Computed properties of CrTeO6 (Pmn21)

CrTeO6 was derived from MoTeO6 (Pmn21; itself made from MoO3 by substitution) by replacing Mo by Cr.

The geometry is from rev-vdW-DF2 (VASP, 520 eV cutoff) under symmetry constraints. Single-point runs followed with LAK (VASP).

Computing times, on virtual CPUs of a shared server
Method | k-points | One run
rev-vdW-DF2 (VASP) | 8×2×8 | 3 min on 16 CPUs
LAK (VASP) | 8×2×8 | 30 min on 8 CPUs
One run is the wall time to compute the 16-atom cell from scratch, at fixed geometry with those k-points, plus any analysis of its bands, orbitals and charges, which differs between methods.

The properties listed below are for a state with no moment on Cr. The density of states is a broadened average over interpolated bands, and can be 20% or more from the value at the Fermi level itself.

The crystal is orthorhombic, Pmn21 (No. 31), with a = 3.751 Å, b = 12.713 Å, c = 3.821 Å. Its sites are O 2a (0, 0.0336, 0.501), 2a (0, 0.4910, 0.014), 2a (0, 0.3156, 0.515), 2a (0, 0.8052, 0.006), 2a (0, 0.1662, 0.006), 2a (0, 0.6699, 0.516); Cr 2a (0, 0.1561, 0.422); Te 2a (0, 0.6341, 0.020).

Method | Formation energy (eV/atom) | Volume per atom (Å³) | Density of states within 0.4 eV of E_F (states/eV per atom)
rev-vdW-DF2 | −1.139 | 11.39 | 0.33
LAK | n/a | n/a | 0.40

It has no band gap in rev-vdW-DF2, and the states at the Fermi level are mainly O p and Cr d.